GdWC4 (Pbam)

The starting structure is that of YWB4 (Pbam), with Y replaced by Gd, and B replaced by C.

VASP relaxed the atoms and the lattice in PBE+U, with PBE PAW potentials (C, Gd, W_sv), a 520 eV cutoff, Gaussian smearing of 0.1 eV, U = 6 eV on Gd f and 4×2×9 k-points along the computed cell's own vectors. The spins are collinear and spin–orbit coupling is left out, so no moment has an orbital part. An atom's moment is the part within a sphere round it, so the atoms' moments needn't add up to the cell's. In a test, a search of spin orders like the one below ended with antiparallel spins for three in four known antiferromagnets, and with parallel ones for seven in eight ferromagnets.

Computing times, on virtual CPUs of a shared Intel Xeon server
Method | k-points | Work | Runs | Total CPU time
PBE+U (VASP) | 4×2×9 | 1 cell of 24 atoms, relaxed | 6 | 27 h
A total includes any relaxation, mostly from another method's geometry, and further runs for band edges, spin states, other properties or references, whose cells and meshes can differ.

The atoms moved far, or the cell changed much in shape, as it relaxed. So its bonds may not be those of the starting structure. The PBE+U formation energy is against the pure elements, each relaxed by the same method, and has no fitted corrections. In a test on known compounds, such values lay typically 0.05 eV per atom from measured enthalpies, and over 0.18 in one case of ten.

The crystal is orthorhombic, Pbam (No. 55), with a = 7.037 Å, b = 12.653 Å, c = 2.973 Å. These and the sites are of the conventional cell, and the computed one has 24 atoms.

Element | Site | Position | Spin moment in PBE+U (μB)
C | 4h | 0.4364, 0.2319, 1/2 | −0.02
C | 4h | 0.4531, 0.4506, 1/2 | −0.02
C | 4h | 0.0700, 0.4609, 1/2 | −0.01
C | 4h | 0.0876, 0.3481, 1/2 | 0.00
Gd | 4g | 0.2541, 0.0915, 0 | 6.98
W | 4g | 0.3320, 0.3418, 0 | 0.03

Net spin moment of the 24-atom cell: PBE+U gives 29.25 μB
Formation energy: PBE+U gives 0.389 eV/atom
Volume: PBE+U gives 11.03 Å³ per atom

In PBE+U the state given has parallel spins, and no gap or one of under 0.1 eV. Its spins started with sizes of 7 μB on Gd. The crystal was first relaxed from a start with parallel spins, and two other patterns of signs were then tried at that geometry. The first state is the one given. The nearest other had antiparallel spins that cancel, and lay 2 meV per atom of Gd above it. So small a difference leaves the true order open. The relaxation kept the symmetry of the atoms and their starting spins. Any distortions of under 0.02 Å were then averaged out.

As the formation energy is positive, the crystal is unstable against its elements in this method.